Tetragonal ThPd4Al8 from first principles

This crystal was derived from ThCu4Al8 (I4/mmm) by replacing Cu by Pd.

We optimised the atoms and lattice with plane-wave PBEsol, keeping the symmetry. For comparison we relaxed it with the machine-learned potential PET-OMat-S.

Computing times, on virtual CPUs of a shared Intel Xeon (Granite Rapids) server
Method | k-points | One run
PBEsol | 6×6×6 | 60 s on 1 CPU
r2SCAN | 6×6×6 | 34 s on 1 CPU
PET-OMat-S | n/a | under 1 s on 1 CPU
One run is the wall time to compute the 13-atom cell from scratch, at fixed geometry with those k-points, plus any analysis of its bands, orbitals and charges, which differs between methods.

The density of states is a broadened average over interpolated bands, and can be 20% or more from the value at the Fermi level itself.

data_ThPd4Al8
_symmetry_space_group_name_H-M 'I4/mmm'
_symmetry_Int_Tables_number 139
_cell_length_a 8.856
_cell_length_b 8.856
_cell_length_c 5.378
_cell_angle_alpha 90
_cell_angle_beta 90
_cell_angle_gamma 90
loop_
_atom_site_label
_atom_site_fract_x
_atom_site_fract_y
_atom_site_fract_z
Al1 0 0.3491 0
Al2 0 0.2217 0.5
Pd1 0.25 0.25 0.25
Th1 0 0 0

Property | PBEsol | PET-OMat-S
Formation energy (eV/atom) | −0.708 | −0.692
Volume per atom (Å³) | 16.22 | 16.70
Bulk modulus (GPa) | 135 | 121
Density of states within 0.4 eV of E_F (states/eV per atom) | 0.34 | n/a
Shear modulus (GPa) | 75 | 65
Debye temperature from elasticity (K) | 431 | 403
Highest phonon at Γ (cm⁻¹) | 397 | 375

It has no band gap in PBEsol.

At 0 K, PBEsol finds no imaginary vibration at the zone centre.